Relaxed structures: CsKTeSe

A uniaxial stress strained CsKTeSe along [11-20]. Positive strain is tensile. Indices refer to the conventional cell of the ordered crystal (P3m1). The atoms and the rest of the lattice relaxed, so that the only stress is the imposed one.

CsKTeSe (P3m1), relaxed in PBEsol (GPAW):
{"group": "P3m1", "cell": {"a": 5.538, "c": 6.312}, "sites": [["Cs", "1b", "1/3", "2/3", 0.0036], ["K", "1c", "2/3", "1/3", 0.4605], ["Se", "1a", 0, 0, 0.2709], ["Te", "1a", 0, 0, 0.6829]]}

CsKTeSe (P3m1), relaxed in LDA (VASP):
{"group": "P3m1", "cell": {"a": 5.461, "c": 6.131}, "sites": [["Cs", "1b", "1/3", "2/3", 0.0074], ["K", "1c", "2/3", "1/3", 0.4579], ["Se", "1a", 0, 0, 0.2642], ["Te", "1a", 0, 0, 0.6884]]}

CsKTeSe (P3m1), -1.2% uniaxial strain along [11-20], relaxed in HSE06 (VASP):
{"group": "Cm", "cell": {"a": 9.725, "b": 5.516, "c": 6.722, "beta": 90.16}, "sites": [["Cs", "2a", 0.0014, 0, 0.0008], ["K", "2a", 0.1651, 0.5, 0.538], ["Se", "2a", 0.3332, 0, 0.7141], ["Te", "2a", 0.3336, 0, 0.3292]]}

CsKTeSe (P3m1), -1.2% uniaxial strain along [11-20], relaxed in PBEsol (GPAW):
{"group": "Cm", "cell": {"a": 9.64, "b": 5.471, "c": 6.343, "beta": 90.17}, "sites": [["Cs", "2a", 0.0015, 0, 0.9967], ["K", "2a", 0.1653, 0.5, 0.5397], ["Se", "2a", 0.3325, 0, 0.7277], ["Te", "2a", 0.3339, 0, 0.3179]]}

CsKTeSe (P3m1), -1.2% uniaxial strain along [11-20], relaxed in r2SCAN (VASP):
{"group": "Cm", "cell": {"a": 9.704, "b": 5.505, "c": 6.692, "beta": 90.13}, "sites": [["Cs", "2a", 0.0016, 0, 0.9985], ["K", "2a", 0.165, 0.5, 0.5398], ["Se", "2a", 0.3331, 0, 0.7164], ["Te", "2a", 0.3336, 0, 0.3273]]}

CsKTeSe (P3m1), -1.2% uniaxial strain along [11-20], relaxed in LDA (VASP):
{"group": "Cm", "cell": {"a": 9.525, "b": 5.395, "c": 6.148, "beta": 90.45}, "sites": [["Cs", "2a", 0.0016, 0, 0.9928], ["K", "2a", 0.1657, 0.5, 0.542], ["Se", "2a", 0.3296, 0, 0.7349], ["Te", "2a", 0.3364, 0, 0.3123]]}

CsKTeSe (P3m1), +1.2% uniaxial strain along [11-20], relaxed in HSE06 (VASP):
{"group": "Cm", "cell": {"a": 9.63, "b": 5.65, "c": 6.686, "beta": 90.16}, "sites": [["Cs", "2a", 0.0013, 0, 0.0006], ["K", "2a", 0.332, 0, 0.5373], ["Se", "2a", 0.1665, 0.5, 0.7156], ["Te", "2a", 0.1669, 0.5, 0.3285]]}

CsKTeSe (P3m1), +1.2% uniaxial strain along [11-20], relaxed in PBEsol (GPAW):
{"group": "Cm", "cell": {"a": 9.544, "b": 5.604, "c": 6.282, "beta": 90.22}, "sites": [["Cs", "2a", 0.0015, 0, 0.996], ["K", "2a", 0.3322, 0, 0.5391], ["Se", "2a", 0.1654, 0.5, 0.7305], ["Te", "2a", 0.1676, 0.5, 0.3163]]}

CsKTeSe (P3m1), +1.2% uniaxial strain along [11-20], relaxed in r2SCAN (VASP):
{"group": "Cm", "cell": {"a": 9.597, "b": 5.639, "c": 6.652, "beta": 90.14}, "sites": [["Cs", "2a", 0.0016, 0, 0.9981], ["K", "2a", 0.3317, 0, 0.5393], ["Se", "2a", 0.1664, 0.5, 0.718], ["Te", "2a", 0.1669, 0.5, 0.3265]]}

CsKTeSe (P3m1), +1.2% uniaxial strain along [11-20], relaxed in LDA (VASP):
{"group": "Cm", "cell": {"a": 9.409, "b": 5.526, "c": 6.096, "beta": 90.42}, "sites": [["Cs", "2a", 0.0015, 0, 0.992], ["K", "2a", 0.3323, 0, 0.5417], ["Se", "2a", 0.163, 0.5, 0.7376], ["Te", "2a", 0.1699, 0.5, 0.3107]]}

CsKTeSe (P3m1), +2.4% uniaxial strain along [11-20], relaxed in HSE06 (VASP):
{"group": "Cm", "cell": {"a": 9.579, "b": 5.717, "c": 6.668, "beta": 90.34}, "sites": [["Cs", "2a", 0.0026, 0, 0.0005], ["K", "2a", 0.3307, 0, 0.5369], ["Se", "2a", 0.1662, 0.5, 0.7164], ["Te", "2a", 0.1672, 0.5, 0.3282]]}

CsKTeSe (P3m1), +2.4% uniaxial strain along [11-20], relaxed in PBEsol (GPAW):
{"group": "Cm", "cell": {"a": 9.498, "b": 5.671, "c": 6.25, "beta": 90.48}, "sites": [["Cs", "2a", 0.0029, 0, 0.9955], ["K", "2a", 0.3311, 0, 0.5385], ["Se", "2a", 0.1634, 0.5, 0.7322], ["Te", "2a", 0.1692, 0.5, 0.3158]]}

CsKTeSe (P3m1), +2.4% uniaxial strain along [11-20], relaxed in r2SCAN (VASP):
{"group": "Cm", "cell": {"a": 9.542, "b": 5.706, "c": 6.633, "beta": 90.29}, "sites": [["Cs", "2a", 0.0033, 0, 0.998], ["K", "2a", 0.3301, 0, 0.539], ["Se", "2a", 0.166, 0.5, 0.7189], ["Te", "2a", 0.1673, 0.5, 0.3262]]}

CsKTeSe (P3m1), +2.4% uniaxial strain along [11-20], relaxed in LDA (VASP) (doubtful: it relaxed to a cell whose proportions differ from the given one's by over 8%):
{"group": "Cm", "cell": {"a": 9.419, "b": 5.592, "c": 5.991, "beta": 91.3}, "sites": [["Cs", "2a", 0.0022, 0, 0.9898], ["K", "2a", 0.3317, 0, 0.5408], ["Se", "2a", 0.1554, 0.5, 0.743], ["Te", "2a", 0.1775, 0.5, 0.3084]]}

CsKTeSe (P3m1), +2.4% uniaxial strain along [11-20], other dimensions held, relaxed in HSE06 (VASP):
{"group": "Cm", "cell": {"a": 9.67, "b": 5.717, "c": 6.701, "beta": 90.0}, "sites": [["Cs", "2a", 0.0017, 0, 0.9992], ["K", "2a", 0.3315, 0, 0.4638], ["Se", "2a", 0.1663, 0.5, 0.2843], ["Te", "2a", 0.1671, 0.5, 0.6707]]}

CsKTeSe (P3m1), +2.4% uniaxial strain along [11-20], other dimensions held, relaxed in PBEsol (GPAW):
{"group": "Cm", "cell": {"a": 9.592, "b": 5.671, "c": 6.314, "beta": 90.0}, "sites": [["Cs", "2a", 0.002, 0, 0.0034], ["K", "2a", 0.3317, 0, 0.4621], ["Se", "2a", 0.1653, 0.5, 0.27], ["Te", "2a", 0.1677, 0.5, 0.6824]]}

CsKTeSe (P3m1), +2.4% uniaxial strain along [11-20], other dimensions held, relaxed in r2SCAN (VASP):
{"group": "Cm", "cell": {"a": 9.651, "b": 5.706, "c": 6.671, "beta": 90.0}, "sites": [["Cs", "2a", 0.0021, 0, 0.0016], ["K", "2a", 0.3313, 0, 0.4617], ["Se", "2a", 0.1662, 0.5, 0.2819], ["Te", "2a", 0.1672, 0.5, 0.6728]]}

CsKTeSe (P3m1), +2.4% uniaxial strain along [11-20], other dimensions held, relaxed in LDA (VASP):
{"group": "Cm", "cell": {"a": 9.458, "b": 5.592, "c": 6.131, "beta": 90.0}, "sites": [["Cs", "2a", 0.0022, 0, 0.0073], ["K", "2a", 0.3317, 0, 0.4596], ["Se", "2a", 0.164, 0.5, 0.2631], ["Te", "2a", 0.1688, 0.5, 0.688]]}
